Tetragonal SnGe3Pb6 from first principles

SnGe3Pb6 was built from SnGe3Si6 (I-4m2; itself made from Si by substitution) by replacing Si by Pb.

Method
We optimised the atoms and lattice with plane-wave r2SCAN in our DFT code, keeping the symmetry. For comparison we relaxed it with the hybrid HSE06 (our DFT code), PBEsol (our DFT code) and r2SCAN+rVV10+SOC (our DFT code).

Computing times, on virtual CPUs of a shared AMD EPYC server
Method | k-points | One run
r2SCAN (our DFT code) | 6×6×6 | 2.9 min on 1 CPU
PBEsol (our DFT code) | 6×6×6 | 1.7 min on 1 CPU
r2SCAN+rVV10+SOC (our DFT code) | 6×6×6 | 95 s on 4 CPUs
HSE06 (our DFT code) | 6×6×6 | 1.8 min on 16 CPUs
HISS (our DFT code) | 6×6×6 | 95 s on 12 CPUs
One run is the wall time to compute the 10-atom cell from scratch, at fixed geometry with those k-points, plus any analysis of its bands, orbitals and charges, which differs between methods.

HSE06 tends to make a metal's bands too wide and its moments too large, so a GGA is often nearer to measurement. The density of states is a broadened average over interpolated bands, and can be 20% or more from the value at the Fermi level itself.

Structure
data_SnGe3Pb6
_symmetry_space_group_name_H-M 'I-4m2'
_symmetry_Int_Tables_number 119
_cell_length_a 4.612
_cell_length_b 4.612
_cell_length_c 33.202
_cell_angle_alpha 90
_cell_angle_beta 90
_cell_angle_gamma 90
loop_
_atom_site_label
_atom_site_fract_x
_atom_site_fract_y
_atom_site_fract_z
Pb1 0.5 0 0.053
Pb2 0 0 0.1106
Pb3 0 0 0.2963
Ge1 0 0.5 0.1565
Ge2 0.5 0 0.25
Sn1 0 0 0.5

Stability
At 0 K, r2SCAN finds no imaginary vibration at the zone centre. In r2SCAN it is unstable against its elements.

Properties
Property | r2SCAN | HSE06 | PBEsol | r2SCAN+rVV10+SOC
Formation energy (eV/atom) | 0.207 | 0.254 | 0.282 | 0.236
Volume per atom (Å³) | 35.32 | 35.14 | 34.84 | 34.55
Bulk modulus (GPa) | n/a | n/a | 37 | n/a
Density of states at E_F (states/eV per atom) | 0.21 | 0.18 | 0.23 | 0.14
Shear modulus (GPa) | n/a | n/a | 14 | n/a
Debye temperature from elasticity (K) | n/a | n/a | 141 | n/a
Highest phonon at Γ (cm⁻¹) | 180 | 183 | 179 | n/a

It has no band gap in r2SCAN. It has none in HSE06 or HISS either. VdW-DF2 in the program VASP disagrees on the volume per atom, giving 41.07 Å³.